Relaxed structures: Mg2Zn4S5Se

In Mg2Zn4S5Se, one Zn atom in 12 (site 2 of 4) was replaced by Ga or In. All runs used one cell of 36 atoms, in which the atoms and the lattice relaxed.

Ga substituting for Zn (site 2 of 4) in Mg2Zn4S5Se (Cm), 1 in 12, spin-polarized, relaxed in r2SCAN:
36
Lattice="7.2587 -5.8718 0.0185 7.2587 5.8718 0.0185 -2.4832 0 9.0297" pbc="T T T"
Mg 11.201 -1.957 0.519
Mg 3.92 -0.002 0.545
Mg 11.178 1.959 0.563
Zn 7.761 -3.93 1.019
Zn 7.761 0.016 1.019
Zn 7.775 3.915 1.055
S 8.948 -1.957 1.491
S 1.704 0.003 1.638
S 8.963 1.955 1.657
S 5.729 -3.909 2.19
S 5.729 -0.005 2.19
S 5.715 3.915 2.195
Zn 5.533 -1.957 3.491
Zn 12.843 0.011 3.506
Zn 5.584 1.946 3.488
Ga 9.323 -1.957 3.943
Zn 2.055 -0.013 3.963
Zn 9.314 1.971 3.981
Se 3.366 -1.957 4.653
Se 10.688 0.063 4.703
Se 3.43 1.894 4.685
S 7.176 -1.957 5.136
S 0.003 0.002 5.073
S 7.261 1.955 5.092
Mg 7.042 -3.927 6.541
Mg 7.042 0.013 6.541
Mg 7.067 3.915 6.52
Zn 3.721 -1.957 7.112
Zn 3.73 1.953 7.138
Zn 10.988 0.004 7.157
S 4.893 -3.919 7.736
S 4.893 0.005 7.736
S 4.913 3.915 7.746
S 1.616 -1.957 8.146
S 1.62 1.945 8.135
S 8.879 0.012 8.153

Ga substituting for Zn (site 2 of 4) in Mg2Zn4S5Se (Cm), 1 in 12, spin-polarized, relaxed in PBEsol:
36
Lattice="7.2246 -5.846 0.023 7.2246 5.846 0.023 -2.4659 0 8.9823" pbc="T T T"
Mg 11.143 -1.949 0.532
Mg 3.899 -0.002 0.546
Mg 11.123 1.951 0.57
Zn 7.724 -3.914 1.023
Zn 7.724 0.017 1.023
Zn 7.733 3.897 1.056
S 8.894 -1.949 1.529
S 1.686 0 1.632
S 8.91 1.949 1.655
S 5.705 -3.894 2.187
S 5.705 -0.003 2.187
S 5.689 3.897 2.199
Zn 5.515 -1.949 3.469
Zn 12.78 0.012 3.496
Zn 5.556 1.936 3.473
Ga 9.323 -1.949 3.928
Zn 2.047 -0.023 3.939
Zn 9.271 1.972 3.962
Se 3.364 -1.949 4.635
Se 10.637 0.074 4.69
Se 3.413 1.875 4.667
S 0.004 0 5.036
S 7.186 -1.949 5.071
S 7.229 1.948 5.059
Mg 7.012 -3.903 6.5
Mg 7.012 0.006 6.5
Mg 7.028 3.897 6.491
Zn 3.707 -1.949 7.082
Zn 10.945 0.008 7.133
Zn 3.72 1.941 7.11
S 4.872 -3.894 7.706
S 4.872 -0.003 7.706
S 4.881 3.897 7.717
S 1.614 -1.949 8.099
S 8.843 0.01 8.112
S 1.618 1.938 8.089

In substituting for Zn (site 2 of 4) in Mg2Zn4S5Se (Cm), 1 in 12, spin-polarized, relaxed in r2SCAN:
36
Lattice="7.299 -5.8881 0.0097 7.299 5.8881 0.0097 -2.5082 0 9.065" pbc="T T T"
Mg 11.306 -1.963 0.472
Mg 3.952 -0.002 0.547
Mg 11.251 1.965 0.557
Zn 7.798 -3.948 1.001
Zn 7.798 0.022 1.001
Zn 7.829 3.925 1.048
S 9.01 -1.963 1.313
S 1.719 0.007 1.64
S 9.018 1.956 1.649
S 5.774 -3.907 2.193
S 5.774 -0.018 2.193
S 5.76 3.925 2.195
Zn 5.515 -1.963 3.509
Zn 12.949 0.021 3.495
Zn 5.65 1.941 3.486
In 9.313 -1.963 3.933
Zn 2.061 -0.017 3.972
Zn 9.36 1.98 3.981
Se 3.349 -1.963 4.667
Se 10.816 0.14 4.721
Se 3.517 1.823 4.711
S 0.014 0.009 5.097
S 7.313 1.954 5.107
S 7.038 -1.963 5.257
Mg 7.105 3.925 6.531
Mg 7.04 -3.964 6.599
Mg 7.04 0.038 6.599
Zn 3.726 -1.963 7.132
Zn 11.041 0.001 7.173
Zn 3.742 1.962 7.163
S 4.881 -3.941 7.767
S 4.881 0.016 7.767
S 4.936 3.925 7.766
S 1.613 -1.963 8.178
S 8.928 0.024 8.162
S 1.629 1.939 8.152

In substituting for Zn (site 2 of 4) in Mg2Zn4S5Se (Cm), 1 in 12, spin-polarized, relaxed in PBEsol:
36
Lattice="7.2667 -5.8618 0.02 7.2667 5.8618 0.02 -2.4843 0 9.0136" pbc="T T T"
Mg 11.249 -1.954 0.499
Mg 3.93 -0.001 0.552
Mg 11.197 1.955 0.572
Zn 7.76 -3.933 1.009
Zn 7.76 0.025 1.009
Zn 7.789 3.908 1.058
S 8.95 -1.954 1.349
S 1.699 0.005 1.634
S 8.966 1.949 1.654
S 5.75 -3.894 2.193
S 5.75 -0.014 2.193
S 5.736 3.908 2.204
Zn 5.501 -1.954 3.485
Zn 12.893 0.022 3.497
Zn 5.626 1.932 3.477
In 9.329 -1.954 3.925
Zn 2.057 -0.024 3.948
Zn 9.324 1.978 3.968
Se 3.351 -1.954 4.647
Se 10.777 0.156 4.723
Se 3.51 1.798 4.703
S 0.021 0.008 5.058
S 7.288 1.946 5.078
S 7.058 -1.954 5.188
Mg 7.074 3.908 6.506
Mg 7.02 -3.938 6.562
Mg 7.02 0.03 6.562
Zn 3.716 -1.954 7.1
Zn 3.74 1.95 7.142
Zn 11.007 0.004 7.162
S 4.868 -3.913 7.735
S 4.868 0.005 7.735
S 4.913 3.908 7.743
S 1.617 -1.954 8.13
S 8.899 0.02 8.128
S 1.633 1.934 8.108

In substituting for Zn (site 2 of 4) in Mg2Zn4S5Se (Cm), 1 in 12, spin-polarized, relaxed in r2SCAN+D3(BJ)-ATM:
36
Lattice="7.272 -5.8628 0.0082 7.272 5.8628 0.0082 -2.5008 0 9.0285" pbc="T T T"
Mg 11.269 -1.954 0.467
Mg 3.939 -0.003 0.546
Mg 11.211 1.957 0.554
Zn 7.77 -3.932 0.996
Zn 7.77 0.024 0.996
Zn 7.804 3.909 1.042
S 8.98 -1.954 1.297
S 1.715 0.008 1.632
S 8.987 1.947 1.64
S 5.754 -3.889 2.185
S 5.754 -0.019 2.185
S 5.742 3.909 2.183
Zn 5.492 -1.954 3.496
Zn 12.899 0.02 3.478
Zn 5.627 1.934 3.47
In 9.264 -1.954 3.91
Zn 2.052 -0.014 3.956
Zn 9.325 1.968 3.964
Se 3.334 -1.954 4.647
Se 10.774 0.132 4.696
Se 3.502 1.822 4.688
S 0.013 0.01 5.077
S 7.286 1.944 5.086
S 7.004 -1.954 5.243
Mg 7.078 3.909 6.504
Mg 7.011 -3.949 6.576
Mg 7.011 0.041 6.576
Zn 3.711 -1.954 7.101
Zn 10.998 -0.003 7.139
Zn 3.726 1.957 7.131
S 4.859 -3.926 7.734
S 4.859 0.017 7.734
S 4.919 3.909 7.733
S 1.605 -1.954 8.145
S 8.894 0.025 8.126
S 1.622 1.93 8.118
